Tetragonal SrPbNbTiO6 from first principles

This crystal was built from Sr2HfTiO6 (I4/m; itself made from SrHfO3 by substitution) by replacing 50% of the Sr by Pb in an ordered pattern, then replacing Hf by Nb.

How was it computed?
The geometry is from LDA (VASP, 520 eV cutoff) under symmetry constraints. Values from the machine-learned potential SevenNet-l3i5 follow a separate relaxation.

Computing times, on virtual CPUs of a shared server
Method | k-points | One run
LDA (VASP) | 8×8×8 | 4.1 min on 2 CPUs
SevenNet-l3i5 | n/a | under 1 s on 1 CPU
One run is the wall time to compute the 10-atom cell from scratch, at fixed geometry with those k-points, plus any analysis of its bands, orbitals and charges, which differs between methods.

The density of states is a broadened average over interpolated bands, and can be 20% or more from the value at the Fermi level itself.

Where are the atoms?
data_SrPbNbTiO6
_symmetry_space_group_name_H-M 'I-4'
_symmetry_Int_Tables_number 82
_cell_length_a 5.548
_cell_length_b 5.548
_cell_length_c 7.913
_cell_angle_alpha 90
_cell_angle_beta 90
_cell_angle_gamma 90
loop_
_atom_site_label
_atom_site_fract_x
_atom_site_fract_y
_atom_site_fract_z
O1 0.2226 0.7191 0.0004
O2 0 0 0.2517
Ti1 0 0 0.5
Pb1 0.5 0 0.25
Sr1 0 0.5 0.25
Nb1 0 0 0

What does the calculation predict?
Formation energy (eV/atom): LDA gives −3.009, SevenNet-l3i5 gives −2.534
Volume per atom (Å³): LDA gives 12.18, SevenNet-l3i5 gives 13.08
Density of states at E_F (states/eV per atom): LDA gives 0.22

It has no band gap in LDA, and the states at the Fermi level are mainly Ti d and Nb d.

What is known of its stability?
At 0 K, SevenNet-l3i5 finds a vibration that is very soft or unstable.